Relaxed structures: Cs2HgSe

The Se and Hg atoms of Cs2HgSe were arranged in different patterns on the sites that they share. All patterns used one cell of 16 atoms with 8 of these sites, and the atoms and the lattice relaxed.

Cs2HgSe (P4/mmm), P4/mmm order with 67% unlike pairs, relaxed in PBEsol (GPAW):
{"group": "P4/mmm", "cell": {"a": 5.621, "c": 4.751}, "sites": [["Cs", "2e", 0, 0.5, 0.5], ["Hg", "1c", 0.5, 0.5, 0], ["Se", "1a", 0, 0, 0]]}

Cs2HgSe (P4/mmm), P4/mmm order with 33% unlike pairs, relaxed in PBEsol (GPAW):
{"group": "P4/mmm", "cell": {"a": 4.385, "c": 8.034}, "sites": [["Cs", "2h", 0.5, 0.5, 0.2169], ["Hg", "1b", 0, 0, 0.5], ["Se", "1a", 0, 0, 0]]}
